Crystal record: Sc6BN7 (C2/m)

Sc6BN7 was modelled from Sc6AlN7 (C2/m; itself made from ScN by substitution) by replacing Al by B.

Method
PBEsol: plane-wave DFT, gave the structure
HSE06: hybrid DFT, at the PBEsol geometry
SevenNet-0: machine-learned potential, relaxed for itself

Computing times, on virtual CPUs of a shared Intel Xeon (Granite Rapids) server
Method | k-points | One run
PBEsol | 8×8×4 | 2 min on 1 CPU
r2SCAN+rVV10 | 8×8×4 | 82 s on 1 CPU
HSE06 | 5×5×2 | 6.6 min on 1 CPU
SevenNet-0 | n/a | under 1 s on 1 CPU
One run is the wall time to compute the 14-atom cell from scratch, at fixed geometry with those k-points, plus any analysis of its bands, orbitals and charges, which differs between methods.

A machine-learned potential finds that this structure, once disturbed, distorts and gains at least 299 meV per atom. The HSE06 k-mesh misses a band edge, which was reached by a step of 0.10 eV along the PBEsol bands.

Structure
data_Sc6BN7
_symmetry_space_group_name_H-M 'C2/m'
_symmetry_Int_Tables_number 12
_cell_length_a 13.847
_cell_length_b 3.046
_cell_length_c 7.601
_cell_angle_alpha 90
_cell_angle_beta 113.59
_cell_angle_gamma 90
loop_
_atom_site_label
_atom_site_fract_x
_atom_site_fract_y
_atom_site_fract_z
N1 0.853 0 0.0729
N2 0.5582 0 0.1766
N3 0.2855 0 0.3646
N4 0 0 0.5
B1 0 0 0
Sc1 0.7108 0 0.1376
Sc2 0.4273 0 0.2797
Sc3 0.1407 0 0.4211

Sc has 6 N at 2.13 to 2.32 Å; B has 6 N at 1.98 to 2.31 Å.

Properties
Method | Band gap (eV) | Formation energy (eV/atom) | Volume per atom (Å³) | Highest TO phonon at Γ (cm⁻¹)
PBEsol | 0.00 | −1.490 | 10.49 | 708
HSE06 | 1.04 | n/a | n/a | n/a
SevenNet-0 | n/a | −1.400 | 10.70 | 751

It has no band gap in PBEsol.

Stability
At 0 K, PBEsol finds it unstable, with imaginary vibration at the zone centre (down to 607i cm⁻¹).